Relaxed structures: PdCu3N

In PdCu3N, one N atom in 8 was replaced by C or S. All runs used one cell of 40 atoms, in which the atoms and the lattice relaxed.

PdCu3N (Pm-3m), relaxed in r2SCAN+rVV10:
{"group": "Pm-3m", "cell": {"a": 3.829}, "sites": [["Cu", "3c", 0, 0.5, 0.5], ["N", "1b", 0.5, 0.5, 0.5], ["Pd", "1a", 0, 0, 0]]}

C substituting for N in PdCu3N (Pm-3m), 1 in 8, relaxed in r2SCAN:
{"group": "Pm-3m", "cell": {"a": 7.687}, "sites": [["C", "1a", 0, 0, 0], ["Cu", "6e", 0, 0, 0.2486], ["Cu", "6f", 0.2499, 0.5, 0.5], ["Cu", "12h", 0, 0.2498, 0.5], ["N", "1b", 0.5, 0.5, 0.5], ["N", "3c", 0, 0.5, 0.5], ["N", "3d", 0, 0, 0.5], ["Pd", "8g", 0.2497, 0.2497, 0.2497]]}

C substituting for N in PdCu3N (Pm-3m), 1 in 8, relaxed in PBEsol:
{"group": "Pm-3m", "cell": {"a": 7.641}, "sites": [["C", "1a", 0, 0, 0], ["Cu", "6e", 0, 0, 0.2488], ["Cu", "6f", 0.2499, 0.5, 0.5], ["Cu", "12h", 0, 0.2499, 0.5], ["N", "1b", 0.5, 0.5, 0.5], ["N", "3c", 0, 0.5, 0.5], ["N", "3d", 0, 0, 0.5], ["Pd", "8g", 0.2497, 0.2497, 0.2497]]}

C substituting for N in PdCu3N (Pm-3m), 1 in 8, relaxed in r2SCAN+rVV10:
{"group": "Pm-3m", "cell": {"a": 7.657}, "sites": [["C", "1a", 0, 0, 0], ["Cu", "6e", 0, 0, 0.2487], ["Cu", "6f", 0.2499, 0.5, 0.5], ["Cu", "12h", 0, 0.2498, 0.5], ["N", "1b", 0.5, 0.5, 0.5], ["N", "3c", 0, 0.5, 0.5], ["N", "3d", 0, 0, 0.5], ["Pd", "8g", 0.2497, 0.2497, 0.2497]]}

C substituting for N in PdCu3N (Pm-3m), 1 in 8, relaxed in HSE06:
{"group": "Pm-3m", "cell": {"a": 7.719}, "sites": [["C", "1a", 0, 0, 0], ["Cu", "6e", 0, 0, 0.2489], ["Cu", "6f", 0.2498, 0.5, 0.5], ["Cu", "12h", 0, 0.2497, 0.5], ["N", "1b", 0.5, 0.5, 0.5], ["N", "3c", 0, 0.5, 0.5], ["N", "3d", 0, 0, 0.5], ["Pd", "8g", 0.2493, 0.2493, 0.2493]]}

S substituting for N in PdCu3N (Pm-3m), 1 in 8, relaxed in r2SCAN:
{"group": "Pm-3m", "cell": {"a": 7.785}, "sites": [["Cu", "6e", 0, 0, 0.2668], ["Cu", "6f", 0.2503, 0.5, 0.5], ["Cu", "12h", 0, 0.252, 0.5], ["N", "1b", 0.5, 0.5, 0.5], ["N", "3c", 0, 0.5, 0.5], ["N", "3d", 0, 0, 0.5], ["Pd", "8g", 0.2496, 0.2496, 0.2496], ["S", "1a", 0, 0, 0]]}

S substituting for N in PdCu3N (Pm-3m), 1 in 8, relaxed in PBEsol:
{"group": "Pm-3m", "cell": {"a": 7.734}, "sites": [["Cu", "6e", 0, 0, 0.2666], ["Cu", "6f", 0.2503, 0.5, 0.5], ["Cu", "12h", 0, 0.2519, 0.5], ["N", "1b", 0.5, 0.5, 0.5], ["N", "3c", 0, 0.5, 0.5], ["N", "3d", 0, 0, 0.5], ["Pd", "8g", 0.2492, 0.2492, 0.2492], ["S", "1a", 0, 0, 0]]}

S substituting for N in PdCu3N (Pm-3m), 1 in 8, relaxed in r2SCAN+rVV10:
{"group": "Pm-3m", "cell": {"a": 7.752}, "sites": [["Cu", "6e", 0, 0, 0.2666], ["Cu", "6f", 0.2503, 0.5, 0.5], ["Cu", "12h", 0, 0.2519, 0.5], ["N", "1b", 0.5, 0.5, 0.5], ["N", "3c", 0, 0.5, 0.5], ["N", "3d", 0, 0, 0.5], ["Pd", "8g", 0.2495, 0.2495, 0.2495], ["S", "1a", 0, 0, 0]]}

S substituting for N in PdCu3N (Pm-3m), 1 in 8, relaxed in HSE06:
{"group": "Pm-3m", "cell": {"a": 7.817}, "sites": [["Cu", "6e", 0, 0, 0.267], ["Cu", "6f", 0.2503, 0.5, 0.5], ["Cu", "12h", 0, 0.252, 0.5], ["N", "1b", 0.5, 0.5, 0.5], ["N", "3c", 0, 0.5, 0.5], ["N", "3d", 0, 0, 0.5], ["Pd", "8g", 0.2488, 0.2488, 0.2488], ["S", "1a", 0, 0, 0]]}
